Relaxed structures: Pb3Ge2Si

One point defect at a time was put into Pb3Ge2Si: Ge-on-Pb antisite (next to 1 Ge and 3 Si); Pb vacancy (next to 4 Ge). The perfect cell has 24 atoms. Its lattice was held, and the atoms relaxed.

A neutral Ge-on-Pb antisite (next to 1 Ge and 3 Si) in Pb3Ge2Si (P3m1), 24-atom cell, relaxed in PBE (GPAW):
{"group": "P3m1", "cell": {"a": 9.014, "c": 11.056}, "sites": [["Ge", "1a", 0, 0, 0.6887], ["Ge", "1a", 0, 0, 0.9217], ["Ge", "1b", "1/3", "2/3", 0.3222], ["Ge", "3d", 0.0009, 0.5005, 0.668], ["Ge", "3d", 0.3304, 0.1652, 0.3355], ["Pb", "1b", "1/3", "2/3", 0.5767], ["Pb", "1c", "2/3", "1/3", 0.25], ["Pb", "3d", 0.1641, 0.3283, 0.2411], ["Pb", "3d", 0.3288, 0.1644, 0.5878], ["Pb", "3d", 0.5002, 0.0004, 0.9204], ["Si", "1c", "2/3", "1/3", 0.0016], ["Si", "3d", 0.1561, 0.3123, 0.9934]]}

A neutral Pb vacancy (next to 4 Ge) in Pb3Ge2Si (P3m1), 24-atom cell, relaxed in PBE (GPAW):
{"group": "P3m1", "cell": {"a": 9.014, "c": 11.056}, "sites": [["Ge", "1a", 0, 0, 0.6165], ["Ge", "1c", "2/3", "1/3", 0.6652], ["Ge", "3d", 0.1607, 0.3215, 0.6499], ["Ge", "3d", 0.5077, 0.0154, 0.3045], ["Pb", "1b", "1/3", "2/3", 0.2379], ["Pb", "1c", "2/3", "1/3", 0.9198], ["Pb", "3d", 0.1639, 0.3279, 0.9076], ["Pb", "3d", 0.2767, 0.1384, 0.2458], ["Pb", "3d", 0.5039, 0.0078, 0.5587], ["Si", "1b", "1/3", "2/3", 0.9852], ["Si", "3d", 0.3296, 0.1648, 0.9976]]}
